Computed properties of AgPtCu (P4/nmm)

AgPtCu was built from CoPtCu (P4/nmm) by replacing Co by Ag.

Our DFT code relaxed the cell in r2SCAN, with our DFT code's soft PAW datasets, plane waves to 500 eV, Gaussian smearing of 0.1 eV. That geometry also served for PBEsol+SOC (VASP). A copy was also relaxed with the hybrid HSE06 (our DFT code) and PBEsol (our DFT code).

Computing times, on virtual CPUs of a shared AMD EPYC server
Method | k-points | One run
r2SCAN (our DFT code) | 13×13×4 | 50 s on 1 CPU
PBEsol (our DFT code) | 13×13×4 | 42 s on 1 CPU
PBEsol+SOC (VASP) | 13×13×4 | not given
r2SCAN (our DFT code, second run) | 13×13×4 | 76 s on 1 CPU
r2SCAN-L (VASP) | 13×13×4 | not given
HSE06 (our DFT code) | 11×11×3 | 54 s on 6 CPUs
One run is the wall time to compute the 6-atom cell from scratch, at fixed geometry with those k-points, plus any analysis of its bands, orbitals and charges, which differs between methods.

HSE06 tends to make a metal's bands too wide and its moments too large, so a GGA is often nearer to measurement. The density of states is a broadened average over interpolated bands, and can be 20% or more from the value at the Fermi level itself.

The crystal is tetragonal, P4/nmm (No. 129, origin choice 1), with a = 2.850 Å, c = 10.779 Å. Its sites are Ag 2c (1/2, 0, 0.0965); Cu 2c (1/2, 0, 0.4344); Pt 2c (0, 1/2, 0.2840).

Property | r2SCAN | HSE06 | PBEsol | PBEsol+SOC
Formation energy (eV/atom) | −0.076 | −0.096 | −0.049 | n/a
Volume per atom (Å³) | 14.60 | 14.79 | 14.27 | n/a
Bulk modulus (GPa) | n/a | 146 | 180 | n/a
Density of states at E_F (states/eV per atom) | 0.34 | 0.26 | 0.38 | 0.44
Shear modulus (GPa) | n/a | 37 | 55 | n/a
Debye temperature from elasticity (K) | n/a | 225 | 272 | n/a
Highest phonon at Γ (cm⁻¹) | 235 | 228 | 243 | n/a

It has no band gap in r2SCAN. It has none in HSE06 either. The hybrid HISS in our DFT code has no result, as it relaxes the parent to another structure.

At 0 K, r2SCAN finds no imaginary vibration at the zone centre.